Relaxed structures: Co2NiSi6

The Co and Ni atoms of Co2NiSi6 were arranged in different patterns on the sites that they share. All patterns used one cell of 18 atoms with 6 of these sites, and the atoms and the lattice relaxed.

Co2NiSi6 (Fmmm), relaxed in PBEsol (VASP):
{"group": "Fmmm", "cell": {"a": 5.319, "b": 5.323, "c": 16.017}, "sites": [["Co", "8i", 0, 0, 0.3342], ["Ni", "4a", 0, 0, 0], ["Si", "8f", 0.25, 0.25, 0.25], ["Si", "16j", 0.25, 0.25, 0.0851]]}

Co2NiSi6 (Cmcm), relaxed in PBEsol (VASP):
{"group": "Cmcm", "cell": {"a": 5.326, "b": 15.995, "c": 5.322}, "sites": [["Co", "4c", 0, 0.0829, 0.75], ["Co", "4c", 0, 0.2503, 0.25], ["Ni", "4c", 0, 0.417, 0.75], ["Si", "8e", 0.2464, 0, 0], ["Si", "16h", 0.2477, 0.1676, 0.502]]}

Co2NiSi6 (Cmmm), relaxed in PBEsol (VASP):
{"group": "Cmmm", "cell": {"a": 5.327, "b": 16.001, "c": 5.318}, "sites": [["Co", "2b", 0, 0.5, 0], ["Co", "2d", 0, 0, 0.5], ["Co", "4i", 0, 0.1672, 0], ["Ni", "4j", 0, 0.333, 0.5], ["Si", "8m", 0.25, 0.25, 0.2465], ["Si", "16r", 0.248, 0.0825, 0.248]]}
